Computed properties of BaSrSnBiO6 (F-43m)

BaSrSnBiO6 was modelled from Ba2SnBiO6 (Fm-3m) by replacing 50% of the Ba by Sr in an ordered pattern.

We optimised the atoms and lattice with plane-wave r2SCAN in VASP, keeping the symmetry. For comparison we relaxed it with the machine-learned potential MACE-MPA-0.

Computing times, on virtual CPUs of a shared Intel Xeon server
Method | k-points | One run
r2SCAN (VASP) | 6×6×6 | not given
r2SCAN (GPAW) | 6×6×6 | 2 min on 8 CPUs
OFR2 (VASP) | 6×6×6 | not given
TPSS (VASP) | 6×6×6 | not given
HSE06 (VASP) | 6×6×6 | not given
MACE-MPA-0 | n/a | under 1 s on 1 CPU
One run is the wall time to compute the 10-atom cell from scratch, at fixed geometry with those k-points, plus any analysis of its bands, orbitals and charges, which differs between methods. HSE06 (VASP) takes its exact exchange from every second k-point along each axis.

A machine-learned potential finds that this structure, once disturbed, distorts and gains at least 43 meV per atom. The density of states is a broadened average over interpolated bands, and can be 20% or more from the value at the Fermi level itself.

The crystal is cubic, F-43m (No. 216), with a = 8.467 Å. Its sites are O 24f (0, 0, 0.257); Sn 4b (0, 0, 1/2); Sr 4d (1/4, 1/4, 3/4); Ba 4c (1/4, 1/4, 1/4); Bi 4a (0, 0, 0).

Property | Method and value
Formation energy (eV/atom) | r2SCAN gives −2.194, MACE-MPA-0 gives −2.106
Volume per atom (Å³) | r2SCAN gives 15.18, MACE-MPA-0 gives 15.69
Density of states within 0.4 eV of E_F (states/eV per atom) | r2SCAN gives 0.11

It has no band gap in r2SCAN, and the states at the Fermi level are mainly O p and Bi s. It has none in HSE06 either.

At 0 K, PBEsol in the program GPAW finds it unstable, with imaginary vibration at the zone centre (down to 154i cm⁻¹).